Relaxed structures: Ga4NP3

In Ga4NP3, every Ga atom was replaced by B, Al or In. Each began in the structure of Ga4NP3, and the atoms and the lattice relaxed within its symmetry.

Ga4NP3 (R3m), relaxed in PBE:
{"group": "R3m", "cell": {"a": 3.746, "c": 36.653}, "sites": [["Ga", "3a", 0, 0, 0.0023], ["Ga", "3a", 0, 0, 0.2474], ["Ga", "3a", 0, 0, 0.4922], ["Ga", "3a", 0, 0, 0.7571], ["N", "3a", 0, 0, 0.4383], ["P", "3a", 0, 0, 0.1829], ["P", "3a", 0, 0, 0.6922], ["P", "3a", 0, 0, 0.9376]]}

In4NP3 (R3m), relaxed in PBE:
{"group": "R3m", "cell": {"a": 4.062, "c": 39.911}, "sites": [["In", "3a", 0, 0, 0.243], ["In", "3a", 0, 0, 0.5075], ["In", "3a", 0, 0, 0.7527], ["In", "3a", 0, 0, 0.9979], ["N", "3a", 0, 0, 0.5624], ["P", "3a", 0, 0, 0.0621], ["P", "3a", 0, 0, 0.3076], ["P", "3a", 0, 0, 0.8168]]}

Al4NP3 (R3m), held on the lattice of Ga4NP3, relaxed in PBE:
{"group": "R3m", "cell": {"a": 3.746, "c": 36.653}, "sites": [["Al", "3a", 0, 0, 0.0028], ["Al", "3a", 0, 0, 0.247], ["Al", "3a", 0, 0, 0.4905], ["Al", "3a", 0, 0, 0.7581], ["N", "3a", 0, 0, 0.4385], ["P", "3a", 0, 0, 0.182], ["P", "3a", 0, 0, 0.6934], ["P", "3a", 0, 0, 0.9377]]}
